Relaxed structures: Cd4S3Se

Biaxial strain was applied to Cd4S3Se in the (001) plane. Positive strain is tensile. Indices refer to the conventional cell of the ordered crystal (C2/m). On the cubic axes of the simpler crystal in which S and Se aren't told apart, (001) is of the type {311}. The atoms and the rest of the lattice relaxed, so that the only stress is the imposed one.

Cd4S3Se (C2/m), -0.5% biaxial strain in the (001) plane, relaxed in r2SCAN (VASP):
{"group": "C2/m", "cell": {"a": 12.876, "b": 3.883, "c": 6.791, "beta": 100.01}, "sites": [["Cd", "4i", 0.125, 0, 0.3824], ["Cd", "4i", 0.1294, 0.5, 0.8684], ["S", "2d", 0, 0.5, 0.5], ["S", "4i", 0.2499, 0, 0.7469], ["Se", "2a", 0, 0, 0]]}

Cd4S3Se (C2/m), -0.5% biaxial strain in the (001) plane, relaxed in PBE (VASP):
{"group": "C2/m", "cell": {"a": 12.983, "b": 3.91, "c": 6.849, "beta": 100.0}, "sites": [["Cd", "4i", 0.1249, 0, 0.3832], ["Cd", "4i", 0.1296, 0.5, 0.8674], ["S", "2d", 0, 0.5, 0.5], ["S", "4i", 0.2496, 0, 0.7464], ["Se", "2a", 0, 0, 0]]}

Cd4S3Se (C2/m), -1% biaxial strain in the (001) plane, relaxed in r2SCAN (VASP):
{"group": "C2/m", "cell": {"a": 12.811, "b": 3.864, "c": 6.82, "beta": 99.98}, "sites": [["Cd", "4i", 0.125, 0, 0.3823], ["Cd", "4i", 0.1294, 0.5, 0.8682], ["S", "2d", 0, 0.5, 0.5], ["S", "4i", 0.25, 0.5, 0.2532], ["Se", "2a", 0, 0, 0]]}

Cd4S3Se (C2/m), -1% biaxial strain in the (001) plane, relaxed in PBE (VASP):
{"group": "C2/m", "cell": {"a": 12.918, "b": 3.891, "c": 6.879, "beta": 99.96}, "sites": [["Cd", "4i", 0.125, 0, 0.383], ["Cd", "4i", 0.1296, 0.5, 0.8671], ["S", "2d", 0, 0.5, 0.5], ["S", "4i", 0.2498, 0, 0.7463], ["Se", "2a", 0, 0, 0]]}

Cd4S3Se (C2/m), -1.5% biaxial strain in the (001) plane, relaxed in r2SCAN (VASP):
{"group": "C2/m", "cell": {"a": 12.746, "b": 3.844, "c": 6.85, "beta": 99.96}, "sites": [["Cd", "4i", 0.125, 0, 0.3821], ["Cd", "4i", 0.1294, 0.5, 0.868], ["S", "2d", 0, 0.5, 0.5], ["S", "4i", 0.2499, 0.5, 0.2534], ["Se", "2a", 0, 0, 0]]}

Cd4S3Se (C2/m), -1.5% biaxial strain in the (001) plane, relaxed in PBE (VASP):
{"group": "C2/m", "cell": {"a": 12.853, "b": 3.871, "c": 6.909, "beta": 99.94}, "sites": [["Cd", "4i", 0.125, 0, 0.3828], ["Cd", "4i", 0.1296, 0.5, 0.8669], ["S", "2d", 0, 0.5, 0.5], ["S", "4i", 0.2499, 0, 0.7462], ["Se", "2a", 0, 0, 0]]}

Cd4S3Se (C2/m), -1.5% biaxial strain in the (001) plane, other dimensions held, relaxed in r2SCAN (VASP):
{"group": "C2/m", "cell": {"a": 12.746, "b": 3.844, "c": 6.761, "beta": 99.91}, "sites": [["Cd", "4i", 0.125, 0, 0.3822], ["Cd", "4i", 0.1295, 0.5, 0.8685], ["S", "2d", 0, 0.5, 0.5], ["S", "4i", 0.2497, 0.5, 0.253], ["Se", "2a", 0, 0, 0]]}

Cd4S3Se (C2/m), -1.5% biaxial strain in the (001) plane, other dimensions held, relaxed in PBE (VASP):
{"group": "C2/m", "cell": {"a": 12.853, "b": 3.871, "c": 6.818, "beta": 99.91}, "sites": [["Cd", "4i", 0.125, 0, 0.3829], ["Cd", "4i", 0.1297, 0.5, 0.8677], ["S", "2d", 0, 0.5, 0.5], ["S", "4i", 0.2498, 0.5, 0.2533], ["Se", "2a", 0, 0, 0]]}
